C7H6N4Te (P-1)

C7H6N4Te was modelled from C7H6N4S (P-1) by replacing S by Se, then replacing Se by Te.

HSE06+D3: hybrid DFT (VASP), gave the structure
r2SCAN+D4: meta-GGA DFT (our DFT code), relaxed for itself

Computing times, on virtual CPUs of a shared AMD EPYC server
Method | k-points | One run
HSE06+D3 (VASP) | 3×2×1 | not given
r2SCAN+D3(BJ) (our DFT code) | 6×3×2 | 1.8 min on 1 CPU
r2SCAN+D4 (our DFT code) | 6×3×2 | 50 s on 1 CPU
MS-PBEl (VASP) | 6×3×2 | not given
DD-RSH-CAM (VASP) | 3×2×1 | not given
One run is the wall time to compute the 36-atom cell from scratch, at fixed geometry with those k-points, plus any analysis of its bands, orbitals and charges, which differs between methods. One run of DD-RSH-CAM (VASP) leaves out the run for its permittivity. Semilocal runs correct the energies, forces and stresses of HSE06+D3 (VASP) for a coarse k-mesh, and a single run's time leaves them out.

Spin-orbit coupling is left out of the properties listed below, though the crystal holds Te. The formation energy's elemental references include diamond-cubic C. HSE06+D3 (VASP): In tests on layered crystals, this functional mostly had a layer's own lattice within 1%, but put the layers 2 to 3% too far apart. The HSE06+D3 k-mesh is coarse, which can put its gap about 0.1 eV off.

data_C7H6N4Te
_symmetry_space_group_name_H-M 'P-1'
_symmetry_Int_Tables_number 2
_cell_length_a 4.019
_cell_length_b 8.297
_cell_length_c 12.895
_cell_angle_alpha 89.41
_cell_angle_beta 84.47
_cell_angle_gamma 81.53
loop_
_atom_site_label
_atom_site_fract_x
_atom_site_fract_y
_atom_site_fract_z
H1 0.5609 0.5899 0.1829
H2 0.2192 0.551 0.115
H3 0.6123 0.4262 0.0931
H4 0.4282 0.387 0.5297
H5 0.462 0.1708 0.5264
H6 0.0591 0.294 0.5506
C1 0.1344 0.1544 0.0523
C2 0.1322 0.129 0.1593
C3 0.2176 0.2327 0.2317
C4 0.3416 0.3845 0.2388
C5 0.184 0.1752 0.3376
C6 0.4379 0.494 0.1531
C7 0.3084 0.2851 0.5074
N1 0.1297 0.1741 0.9632
N2 0.0861 0.0368 0.3648
N3 0.2792 0.2921 0.3971
N4 0.3754 0.4147 0.337
Te1 0.001 0.0744 0.762

Property | HSE06+D3 | r2SCAN+D4
Band gap (eV) | 2.48 | 1.73
Formation energy (eV/atom) | n/a | 0.128
Volume per atom (Å³) | 11.76 | 11.38
Mean static permittivity | n/a | 4.1

In HSE06+D3 the gap is nearly direct. The hybrid DD-RSH-CAM in the program VASP disagrees on the band gap, giving 3.78 eV. The machine-learned potential MACE-MPA-0+D3(BJ) has no result, as it relaxes the crystal to another structure.

At 0 K, rVV10 in our DFT code finds no imaginary vibration at the zone centre. In r2SCAN+D3(BJ) it is unstable against its elements.